Relaxed structures: W3MoS7Se

In W3MoS7Se, every Mo atom was replaced by V, Nb or Sn. Each began in the structure of W3MoS7Se, and the atoms and the lattice relaxed within its symmetry.

W3VS7Se (P3m1), spin-polarized, relaxed in PBE+D3(BJ) (VASP):
{"group": "P3m1", "cell": {"a": 3.167, "c": 24.114}, "sites": [["S", "1a", 0, 0, 0.4471], ["S", "1a", 0, 0, 0.8063], ["S", "1a", 0, 0, 0.9364], ["S", "1c", "2/3", "1/3", 0.0571], ["S", "1c", "2/3", "1/3", 0.1874], ["S", "1c", "2/3", "1/3", 0.5653], ["S", "1c", "2/3", "1/3", 0.6875], ["Se", "1a", 0, 0, 0.3104], ["V", "1a", 0, 0, 0.6263], ["W", "1a", 0, 0, 0.1223], ["W", "1c", "2/3", "1/3", 0.3826], ["W", "1c", "2/3", "1/3", 0.8713]]}

W3NbS7Se (P3m1), relaxed in PBE+D3(BJ) (VASP):
{"group": "P3m1", "cell": {"a": 3.204, "c": 24.262}, "sites": [["Nb", "1a", 0, 0, 0.6264], ["S", "1a", 0, 0, 0.4435], ["S", "1a", 0, 0, 0.8098], ["S", "1a", 0, 0, 0.938], ["S", "1c", "2/3", "1/3", 0.0581], ["S", "1c", "2/3", "1/3", 0.1864], ["S", "1c", "2/3", "1/3", 0.5606], ["S", "1c", "2/3", "1/3", 0.6924], ["Se", "1a", 0, 0, 0.3088], ["W", "1a", 0, 0, 0.1222], ["W", "1c", "2/3", "1/3", 0.38], ["W", "1c", "2/3", "1/3", 0.8739]]}
